Trigonal Li3Te2 from first principles

This crystal was modelled from Ag3Te2 (P-3m1) by replacing Ag by Li.

How was it computed?
Structure relaxed by r2SCAN in our DFT code. Relaxed separately: the hybrid HSE06 (our DFT code).

Computing times, on virtual CPUs of a shared AMD EPYC server
Method | k-points | One run
r2SCAN (our DFT code) | 10×10×5 | 19 s on 1 CPU
r2SCAN+D4 (VASP) | 10×10×5 | not given
HSE06 (our DFT code) | 8×8×4 | 38 s on 2 CPUs
HISS (our DFT code) | 8×8×4 | 36 s on 2 CPUs
One run is the wall time to compute the 5-atom cell from scratch, at fixed geometry with those k-points, plus any analysis of its bands, orbitals and charges, which differs between methods.

The cell's proportions changed by 36% as it relaxed. A machine-learned potential finds that this structure, once disturbed, distorts and gains at least 108 meV per atom. The plasma energy is the unscreened one, from the bands' slopes on the Fermi surface, which was sampled on a fine grid of its own, and not on the k-mesh. It is not the plasmon's energy, which is shifted by transitions between bands. Among metals that have been measured, Drude fits to optical data mostly come within 10% of such values for simple and noble metals. They are up to about 40% lower for transition metals and their compounds, and lower still for strongly correlated ones. The mean over directions is a root mean square, and can be far from the value in any one direction: here the values in the basal plane and along c differ by a factor of up to 1.8. The product ρλ of resistivity and mean free path follows from the Fermi surface alone, which was sampled on a fine grid of its own, and not on the k-mesh. It assumes one mean free path λ for all electrons, and gives neither ρ nor λ by itself. The smaller it is, the less resistivity a thin film's or wire's surfaces add. As a guide to real films it is rough: among metals that have been measured, fits to resistivity against thickness match it for some, and are larger for most, at times tenfold. The mean over directions is a harmonic one, and can be far from the value in any one direction: here the values in the basal plane and along c differ by a factor of up to 2.8. HSE06 tends to make a metal's bands too wide and its moments too large, so a GGA is often nearer to measurement.

Where are the atoms?
The crystal is trigonal, P-3m1 (No. 164), with a = 4.671 Å, c = 6.273 Å. Its sites are Li 1a (0, 0, 0), 2d (1/3, 2/3, 0.307); Te 2d (2/3, 1/3, 0.236).

What does the calculation predict?
Formation energy (eV/atom): r2SCAN gives −0.896, HSE06 gives −0.848
Volume per atom (Å³): r2SCAN gives 23.71, HSE06 gives 23.13
Drude plasma energy (mean over directions), in eV: r2SCAN gives 3.34
Resistivity times mean free path, ρλ (mean over directions), in 10⁻¹⁶ Ω m²: r2SCAN gives 19.1

It has no band gap in r2SCAN, and the states at the Fermi level are mainly Te p. It has none in HSE06 or HISS either. PBEsol+D3(BJ) in the program GPAW disagrees on the volume per atom, giving 21.21 Å³.

What is known of its stability?
At 0 K, local-orbital LDA in the program SIESTA finds no imaginary vibration at the zone centre, though HSE06 finds a vibration that is very soft or unstable.